Computed properties of SnGeSeTe (Cm)

The starting structure is that of GeTe (Fm-3m), with 1/2 of the Te replaced by Se and 1/2 of the Ge replaced by Sn in one ordered arrangement.

PBEsol: plane-wave DFT (GPAW), gave the structure
HSE06: hybrid DFT (VASP), at the PBEsol geometry
PET-OMat-S: machine-learned potential, relaxed for itself

Computing times, on virtual CPUs of a shared server
Method | k-points | One run
PBEsol (GPAW) | 6×6×4 | 4.2 min on 2 CPUs
HSE06 (VASP) | 4×4×2 | not given
PET-OMat-S | n/a | under 1 s on 1 CPU
One run is the wall time to compute the 8-atom cell from scratch, at fixed geometry with those k-points, plus any analysis of its bands, orbitals and charges, which differs between methods.

The HSE06 k-mesh misses a band edge, which was reached by a step of 0.10 eV along the PBEsol bands. Spin-orbit coupling is left out of the properties listed below, though the crystal holds Te.

data_SnGeSeTe
_symmetry_space_group_name_H-M 'Cm'
_symmetry_Int_Tables_number 8
_cell_length_a 13.96
_cell_length_b 4.176
_cell_length_c 7.307
_cell_angle_alpha 90
_cell_angle_beta 100.61
_cell_angle_gamma 90
loop_
_atom_site_label
_atom_site_fract_x
_atom_site_fract_y
_atom_site_fract_z
Ge1 0.006 0 0.9944
Ge2 0.2443 0 0.7611
Se1 0.8647 0 0.6285
Se2 0.6372 0 0.8631
Sn1 0.4886 0 0.5351
Sn2 0.7515 0 0.2584
Te1 0.3889 0 0.0964
Te2 0.1187 0 0.363

Method | Band gap (eV) | Formation energy (eV/atom) | Volume per atom (Å³) | Highest TO phonon at Γ (cm⁻¹)
PBEsol | 0.03 | −0.244 | 26.17 | 160
HSE06 | 0.14 | n/a | n/a | n/a
PET-OMat-S | n/a | −0.243 | 28.62 | 161

The polar vibrations of monochalcogenides of Ge, Sn or Pb are sensitive to the pseudopotential, the basis and, with a narrow gap or none, the k-mesh. Under one functional, two programs can differ on them by tens of cm⁻¹, and even on whether the cell is stable, so a difference between methods needn't come from the functional. At 0 K, PBEsol finds it unstable against strain, though PBEsol in the program VASP finds no imaginary vibration at the zone centre.